Relaxed structures: Sc2InAlN4

In Sc2InAlN4, every Al atom was replaced by B, Ga or Y. Each began in the structure of Sc2InAlN4, and the atoms and the lattice relaxed within its symmetry.

Sc2InGaN4 (P4/mmm), relaxed in PBEsol (VASP):
{"group": "P4/mmm", "cell": {"a": 3.167, "c": 8.966}, "sites": [["Ga", "1d", 0.5, 0.5, 0.5], ["In", "1c", 0.5, 0.5, 0], ["N", "1a", 0, 0, 0], ["N", "1b", 0, 0, 0.5], ["N", "2h", 0.5, 0.5, 0.2653], ["Sc", "2g", 0, 0, 0.2622]]}

Sc2InYN4 (P4/mmm), relaxed in PBEsol (VASP):
{"group": "P4/mmm", "cell": {"a": 3.283, "c": 9.208}, "sites": [["In", "1c", 0.5, 0.5, 0], ["N", "1a", 0, 0, 0], ["N", "1b", 0, 0, 0.5], ["N", "2h", 0.5, 0.5, 0.2469], ["Sc", "2g", 0, 0, 0.2429], ["Y", "1d", 0.5, 0.5, 0.5]]}
